Relaxed structures: Pt3Pd2

Films of Pt3Pd2 with (100) faces were cut to different thicknesses. Each has the bulk's composition, and bare surfaces. Indices refer to the conventional cell of the ordered crystal (C2/m). On the cubic axes of the simpler crystal in which Pd and Pt aren't told apart, (100) is of the type {211}. The in-plane lattice was held at the bulk's, and all atoms relaxed.

The (100) surface of Pt3Pd2 (C2/m), 4.0 Å film, relaxed in PBEsol (VASP):
5
Lattice="6.7316 0 0 0 2.7531 0 0 0 16.1736" pbc="T T F"
Pd 3.195 1.377 6.605
Pt 0.99 0 7.293
Pt 5.615 1.377 8.087
Pt 3.508 0 8.88
Pd 1.303 1.377 9.569

The (100) surface of Pt3Pd2 (C2/m), 8.0 Å film, relaxed in PBEsol (VASP):
10
Lattice="6.7316 0 0 0 2.7531 0 0 0 20.1636" pbc="T T F"
Pd 3.201 1.377 6.619
Pt 1.001 0 7.338
Pt 5.562 1.377 7.974
Pt 3.368 0 8.909
Pd 1.111 1.377 9.717
Pd 5.636 0 10.446
Pt 3.379 1.377 11.255
Pt 1.185 0 12.189
Pt 5.745 1.377 12.826
Pd 3.546 0 13.545

The (100) surface of Pt3Pd2 (C2/m), 12.0 Å film, relaxed in PBEsol (VASP):
15
Lattice="6.7316 0 0 0 2.7531 0 0 0 24.1536" pbc="T T F"
Pd 3.194 1.377 6.639
Pt 0.997 0 7.334
Pt 5.563 1.377 7.973
Pt 3.392 0 8.932
Pd 1.117 1.377 9.7
Pd 5.617 0 10.472
Pt 3.363 1.377 11.3
Pt 1.132 0 12.077
Pt 5.633 1.377 12.853
Pd 3.379 0 13.682
Pd 1.147 1.377 14.454
Pt 5.604 0 15.222
Pt 3.433 1.377 16.181
Pt 1.267 0 16.82
Pd 5.802 1.377 17.515
